Computed properties of Ge5S2Se4Te4 (P3m1)

Ge5S2Se4Te4 was built from Pt5S2Se4Te4 (P3m1; itself made from PtSe2 by substitution) by replacing Pt by Ge.

Method
The geometry is from r2SCAN+D3(BJ) (VASP, 500 eV cutoff) under symmetry constraints. Single-point runs followed with the hybrid HSE06+D3(BJ) (VASP). Values from rev-vdW-DF2 (VASP) follow a separate relaxation.

Computing times, on virtual CPUs of a shared AMD EPYC server
Method | k-points | One run
r2SCAN+D3(BJ) (VASP) | 10×10×2 | 3.2 min on 8 CPUs
rev-vdW-DF2 (VASP) | 10×10×2 | 2.8 min on 12 CPUs
HSE06+D3(BJ) (VASP) | 10×10×2 | 1.8 h on 16 CPUs
One run is the wall time to compute the 15-atom cell from scratch, at fixed geometry with those k-points, plus any analysis of its bands, orbitals and charges, which differs between methods. HSE06+D3(BJ) (VASP) takes its exact exchange from every second k-point along each axis.

The cell's proportions changed by 37% as it relaxed. The formation energy's elemental references include the S8 molecule. HSE06+D3(BJ) tends to make a metal's bands too wide and its moments too large, so a GGA is often nearer to measurement. The density of states is a broadened average over interpolated bands, and can be 20% or more from the value at the Fermi level itself.

Structure
The crystal is trigonal (P3m1). Its primitive cell in extended XYZ format, in Å:
15
Lattice="3.6323 0 0 -1.8162 3.1457 0 0 0 31.7636" pbc="T T T"
S 0 0 10.988
S 1.816 1.049 20.366
Se 0 0 5.009
Se 1.816 1.049 1.938
Se 1.816 1.049 7.976
Se 0 0 17.544
Te 1.816 1.049 14.157
Te 0 0 23.447
Te 0 0 30.371
Te 1.816 1.049 27.036
Ge 0 2.097 0.488
Ge 0 2.097 6.497
Ge 0 2.097 12.288
Ge 0 2.097 19.016
Ge 0 2.097 25.224

Properties
Formation energy (eV/atom): r2SCAN+D3(BJ) gives −0.057, rev-vdW-DF2 gives −0.070
Volume per atom (Å³): r2SCAN+D3(BJ) gives 24.20, rev-vdW-DF2 gives 23.86
Density of states within 0.4 eV of E_F (states/eV per atom): r2SCAN+D3(BJ) gives 0.42, HSE06+D3(BJ) gives 0.34, rev-vdW-DF2 gives 0.51

It has no band gap in r2SCAN+D3(BJ). It has none in HSE06+D3(BJ) either.